Ni2InSb (Fm-3m)

The starting structure is that of TiSi (Pnma), with Ti replaced by Ni and Si replaced by equal parts of In and Sb in one ordered arrangement.

Structure relaxed by PBEsol in the program VASP. Relaxed separately: the machine-learned potential MACE-MPA-0.

Computing times, on virtual CPUs of a shared server
Method | k-points | One run
PBEsol (VASP) | 11×11×11 | 29 s on 1 CPU
SCAN (VASP) | 11×11×11 | 2.4 min on 2 CPUs
MACE-MPA-0 | n/a | under 1 s on 1 CPU
One run is the wall time to compute the 4-atom cell from scratch, at fixed geometry with those k-points, plus any analysis of its bands, orbitals and charges, which differs between methods.

A machine-learned potential finds that this structure, once disturbed, distorts and gains at least 170 meV per atom. The density of states is a broadened average over interpolated bands, and can be 20% or more from the value at the Fermi level itself. The properties listed below are for a state with no moment on Ni. The Fermi velocity is from interpolated bands, which at times puts it 10 to 20% too low.

The crystal is cubic (Fm-3m). Its primitive cell in fractional coordinates:
a, b, c = 4.457, 4.457, 4.457 Å; α, β, γ = 120°, 120°, 90°
Ni 0.75 0 0.75
Ni 0.25 0.5 0.75
In 0.5 0.25 0.25
Sb 0 0.75 0.25

Property | PBEsol | MACE-MPA-0
Formation energy (eV/atom) | 0.013 | 0.031
Volume per atom (Å³) | 15.65 | 16.39
Bulk modulus (GPa) | 124 | n/a
Density of states at E_F (states/eV per atom) | 0.52 | n/a
Shear modulus (GPa) | 9 | n/a
Debye temperature from elasticity (K) | 132 | n/a
Highest phonon at Γ (cm⁻¹) | 153 | 141
Mean Fermi velocity (10⁵ m/s) | 4.7 | n/a

It has no band gap in PBEsol.

At 0 K, PBEsol finds no imaginary vibration at the zone centre, though MACE-MPA-0 finds it unstable, with imaginary vibration at the zone centre (down to 37i cm⁻¹).